Relaxed structures: PdAuSn6Sb2

Films of PdAuSn6Sb2 with (100) faces were cut to different thicknesses. Each has the bulk's composition, and bare surfaces. Indices refer to the conventional cell of the ordered crystal (C2). The in-plane lattice was held at the bulk's, and all atoms relaxed.

PdAuSn6Sb2 (C2), relaxed in PBEsol:
{"group": "C2", "cell": {"a": 11.756, "b": 6.381, "c": 6.524, "beta": 97.15}, "sites": [["Au", "2b", 0, 0.4906, 0.5], ["Pd", "2a", 0, 0.0009, 0], ["Sb", "4c", 0.1391, 0.6851, 0.1845], ["Sn", "4c", 0.1243, 0.3324, 0.8703], ["Sn", "4c", 0.1305, 0.8294, 0.696], ["Sn", "4c", 0.1308, 0.1573, 0.3554]]}

The (100) surface of PdAuSn6Sb2 (C2), 5.8 Å film, relaxed in r2SCAN:
10
Lattice="6.4245 0 0 0 6.5927 0 0 0 16.1369" pbc="T T F"
Sb 1.134 4.829 6.566
Sn 5.399 0.36 6.662
Sn 2.169 1.587 6.657
Sn 4.184 3.832 6.695
Au 6.401 2.752 8.068
Pd 3.161 6.048 8.068
Sn 4.184 1.671 9.442
Sn 2.169 3.916 9.48
Sn 5.399 5.143 9.475
Sb 1.134 0.674 9.571

The (100) surface of PdAuSn6Sb2 (C2), 5.8 Å film, relaxed in PBEsol:
10
Lattice="6.3808 0 0 0 6.522 0 0 0 16.1369" pbc="T T F"
Sb 1.119 4.804 6.58
Sn 5.346 0.395 6.665
Sn 2.158 1.576 6.653
Sn 4.171 3.802 6.684
Au 6.368 2.722 8.068
Pd 3.137 5.983 8.068
Sn 4.171 1.642 9.453
Sn 2.158 3.868 9.483
Sn 5.346 5.049 9.472
Sb 1.119 0.639 9.557

The (100) surface of PdAuSn6Sb2 (C2), 11.6 Å film, relaxed in r2SCAN:
20
Lattice="6.4245 0 0 0 6.5927 0 0 0 21.9248" pbc="T T F"
Sn 1.217 0.047 6.389
Sn 4.326 1.15 6.493
Sb 2.221 3.517 6.49
Sn 5.159 4.502 6.512
Au 6.39 2.409 8.085
Pd 3.207 5.671 8.228
Sb 0.992 0.118 9.416
Sn 2.253 3.421 9.506
Sn 5.327 4.625 9.645
Sn 4.243 1.205 9.653
Sn 2.115 0.333 12.28
Sn 1.031 3.753 12.272
Sn 5.465 1.537 12.419
Sb 4.205 4.84 12.509
Pd 6.419 5.88 13.696
Au 3.178 2.549 13.84
Sn 1.946 0.456 15.412
Sb 5.433 1.441 15.435
Sn 1.113 3.809 15.432
Sn 4.429 4.911 15.536

The (100) surface of PdAuSn6Sb2 (C2), 11.6 Å film, relaxed in PBEsol:
20
Lattice="6.3808 0 0 0 6.522 0 0 0 21.9248" pbc="T T F"
Sn 1.206 0.08 6.416
Sn 4.299 1.109 6.515
Sb 2.171 3.446 6.503
Sn 5.147 4.41 6.526
Au 6.374 2.312 8.101
Pd 3.174 5.545 8.209
Sb 0.984 0.038 9.453
Sn 2.24 3.329 9.534
Sn 4.221 1.103 9.668
Sn 5.278 4.461 9.665
Sn 2.088 0.444 12.259
Sn 1.031 3.802 12.257
Sn 5.43 1.576 12.39
Sb 4.175 4.867 12.472
Pd 6.365 5.882 13.716
Au 3.183 2.593 13.824
Sn 1.957 0.495 15.399
Sb 5.361 1.459 15.422
Sn 1.109 3.796 15.409
Sn 4.396 4.825 15.509

The (100) surface of PdAuSn6Sb2 (C2), 17.4 Å film, relaxed in r2SCAN:
30
Lattice="6.4245 0 0 0 6.5927 0 0 0 27.7127" pbc="T T F"
Sn 1.502 0.631 6.179
Sn 4.66 1.011 6.228
Sn 4.818 4.452 6.208
Sb 1.86 4.211 6.339
Au 6.385 2.715 7.948
Pd 3.214 5.972 8.108
Sn 4.23 1.578 9.396
Sn 5.428 5.021 9.381
Sb 1.137 0.517 9.466
Sn 2.186 3.781 9.525
Sb 4.489 4.697 12.147
Sn 5.22 1.195 12.249
Sn 0.983 3.373 12.31
Sn 2.083 0.017 12.367
Au 3.125 2.207 13.856
Pd 0.063 5.503 13.856
Sn 2.083 4.396 15.345
Sn 0.983 1.04 15.402
Sn 5.22 3.218 15.463
Sb 4.489 6.309 15.566
Sn 2.186 0.632 18.187
Sb 1.137 3.896 18.246
Sn 4.23 2.835 18.317
Sn 5.428 5.985 18.332
Pd 3.214 5.034 19.604
Au 6.385 1.699 19.765
Sb 1.86 0.203 21.374
Sn 4.66 3.402 21.485
Sn 1.502 3.782 21.533
Sn 4.818 6.554 21.504

The (100) surface of PdAuSn6Sb2 (C2), 17.4 Å film, relaxed in PBEsol:
30
Lattice="6.3808 0 0 0 6.522 0 0 0 27.7127" pbc="T T F"
Sn 1.372 0.49 6.309
Sn 4.517 1.036 6.322
Sn 4.945 4.374 6.312
Sb 1.91 3.9 6.432
Au 6.368 2.53 8.055
Pd 3.172 5.764 8.133
Sb 1.098 0.345 9.528
Sn 4.194 1.403 9.468
Sn 5.349 4.781 9.478
Sn 2.192 3.627 9.595
Sn 5.288 1.079 12.272
Sb 4.366 4.435 12.276
Sn 0.986 3.299 12.362
Sn 2.108 6.484 12.393
Au 3.167 2.183 13.856
Pd 0.007 5.444 13.856
Sn 2.108 4.404 15.32
Sn 0.986 1.067 15.351
Sn 5.288 3.287 15.44
Sb 4.366 6.453 15.436
Sn 2.192 0.739 18.118
Sn 4.194 2.963 18.244
Sb 1.098 4.021 18.185
Sn 5.349 6.107 18.235
Pd 3.172 5.124 19.58
Au 6.368 1.836 19.657
Sb 1.91 0.465 21.281
Sn 4.517 3.33 21.391
Sn 1.372 3.876 21.404
Sn 4.945 6.514 21.401
